Relaxed structures: Zr4N

In Zr4N, every Zr atom was replaced by Ti, Sn or Hf. Each began in the structure of Zr4N, and the atoms and the lattice relaxed within its symmetry.

Zr4N (Cmce), relaxed in PBEsol (Quantum ESPRESSO):
{"group": "Cmce", "cell": {"a": 6.404, "b": 11.309, "c": 5.194}, "sites": [["N", "4a", 0, 0, 0], ["Zr", "8e", 0.25, 0.0747, 0.75], ["Zr", "8f", 0, 0.1665, 0.2357]]}

Ti4N (Cmce), relaxed in PBEsol (Quantum ESPRESSO):
{"group": "Cmce", "cell": {"a": 5.815, "b": 10.281, "c": 4.768}, "sites": [["N", "4a", 0, 0, 0], ["Ti", "8e", 0.25, 0.0756, 0.75], ["Ti", "8f", 0, 0.1684, 0.2313]]}

Sn4N (Cmce), unstable to distortion according to a learned potential, relaxed in PBEsol (Quantum ESPRESSO):
{"group": "Cmce", "cell": {"a": 6.845, "b": 12.342, "c": 5.203}, "sites": [["N", "4a", 0, 0, 0], ["Sn", "8e", 0.25, 0.0874, 0.75], ["Sn", "8f", 0, 0.1609, 0.2806]]}

Hf4N (Cmce), relaxed in r2SCAN (VASP):
{"group": "Cmce", "cell": {"a": 6.369, "b": 11.243, "c": 5.139}, "sites": [["Hf", "8e", 0.25, 0.0749, 0.75], ["Hf", "8f", 0, 0.1664, 0.2348], ["N", "4a", 0, 0, 0]]}

Hf4N (Cmce), relaxed in PBEsol (Quantum ESPRESSO):
{"group": "Cmce", "cell": {"a": 6.341, "b": 11.153, "c": 5.098}, "sites": [["Hf", "8e", 0.25, 0.0765, 0.75], ["Hf", "8f", 0, 0.1662, 0.2393], ["N", "4a", 0, 0, 0]]}

Ti4N (Cmce), held on the lattice of Zr4N, relaxed in r2SCAN (VASP):
{"group": "Cmce", "cell": {"a": 6.468, "b": 11.491, "c": 5.257}, "sites": [["N", "4a", 0, 0, 0], ["Ti", "8e", 0.25, 0.0589, 0.75], ["Ti", "8f", 0, 0.1557, 0.2018]]}

Ti4N (Cmce), held on the lattice of Zr4N, relaxed in PBEsol (Quantum ESPRESSO):
{"group": "Cmce", "cell": {"a": 6.403, "b": 11.309, "c": 5.194}, "sites": [["N", "4a", 0, 0, 0], ["Ti", "8e", 0.25, 0.0593, 0.75], ["Ti", "8f", 0, 0.1564, 0.2029]]}
